Relaxed structures: CuAlBr4

In CuAlBr4, a fraction x of the Cu atoms was replaced by Ag. Every composition used one cell of 12 atoms with 2 of these sites, and the atoms and the lattice relaxed.

CuAlBr4 (I-4), relaxed in r2SCAN+D4 (our DFT code):
{"group": "I-4", "cell": {"a": 5.67, "c": 10.582}, "sites": [["Al", "2d", 0, 0.5, 0.75], ["Br", "8g", 0.2343, 0.2563, 0.6266], ["Cu", "2a", 0, 0, 0]]}

CuAgAl2Br8 (C2), relaxed in PBEsol (our DFT code) (doubtful: it relaxed to a cell whose proportions differ from the given one's by over 8%):
{"group": "C2", "cell": {"a": 8.33, "b": 10.497, "c": 8.378, "beta": 90.12}, "sites": [["Ag", "2a", 0, 0.0032, 0], ["Al", "4c", 0.2416, 0.75, 0.2583], ["Br", "4c", 0.0139, 0.8761, 0.2728], ["Br", "4c", 0.0231, 0.3701, 0.7426], ["Br", "4c", 0.2298, 0.6364, 0.0212], ["Br", "4c", 0.2457, 0.6181, 0.4815], ["Cu", "2b", 0, 0.4954, 0.5]]}

CuAgAl2Br8 (C2), relaxed in r2SCAN+D4 (our DFT code):
{"group": "C2", "cell": {"a": 8.185, "b": 10.679, "c": 8.284, "beta": 90.07}, "sites": [["Ag", "2a", 0, 0.999, 0], ["Al", "4c", 0.243, 0.75, 0.2582], ["Br", "4c", 0.0101, 0.8712, 0.2771], ["Br", "4c", 0.0207, 0.3709, 0.7473], ["Br", "4c", 0.2279, 0.6396, 0.0186], ["Br", "4c", 0.2474, 0.1201, 0.5173], ["Cu", "2b", 0, 0.4972, 0.5]]}

CuAgAl2Br8 (C2), relaxed in mBEEF (VASP):
{"group": "C2", "cell": {"a": 8.614, "b": 10.807, "c": 8.596, "beta": 90.04}, "sites": [["Ag", "2a", 0, 0.0041, 0], ["Al", "4c", 0.2407, 0.7501, 0.2591], ["Br", "4c", 0.0232, 0.8734, 0.2709], ["Br", "4c", 0.0333, 0.3667, 0.7385], ["Br", "4c", 0.2329, 0.6402, 0.0293], ["Br", "4c", 0.2411, 0.62, 0.4731], ["Cu", "2b", 0, 0.4953, 0.5]]}
